Relaxed structures: SnPtS4

Shear strain was applied to SnPtS4 between [100] and [010]. The strain is the decrease of the right angle between them, in hundredths of a radian. Indices refer to the conventional cell of the ordered crystal (Imma). On the cubic axes of the simpler crystal in which Sn and Pt aren't told apart, [010] is of the type <110> and [100] is of the type <110>. Only the atoms relaxed in the strained cells.

SnPtS4 (Imma), +1.5% shear strain between [100] and [010], relaxed in PBEsol (VASP):
{"group": "C2/c", "cell": {"a": 10.123, "b": 10.102, "c": 7.107, "beta": 133.73}, "sites": [["Pt", "4b", 0, 0.5, 0], ["S", "8f", 0.0026, 0.2639, 0.4984], ["S", "8f", 0.2165, 0.4986, 0.4635], ["Sn", "4c", 0.25, 0.25, 0]]}

SnPtS4 (Imma), +3% shear strain between [100] and [010], relaxed in PBEsol (VASP):
{"group": "C2/c", "cell": {"a": 10.047, "b": 10.102, "c": 7.108, "beta": 133.29}, "sites": [["Pt", "4a", 0, 0, 0], ["S", "8f", 0.0053, 0.2361, 0.501], ["S", "8f", 0.2165, 0.0014, 0.4605], ["Sn", "4c", 0.25, 0.25, 0]]}

SnPtS4 (Imma), +4.5% shear strain between [100] and [010], relaxed in PBEsol (VASP):
{"group": "C2/c", "cell": {"a": 9.97, "b": 10.102, "c": 7.109, "beta": 132.84}, "sites": [["Pt", "4a", 0, 0, 0], ["S", "8f", 0.0079, 0.2361, 0.5035], ["S", "8f", 0.2166, 0.0014, 0.4575], ["Sn", "4c", 0.25, 0.25, 0]]}
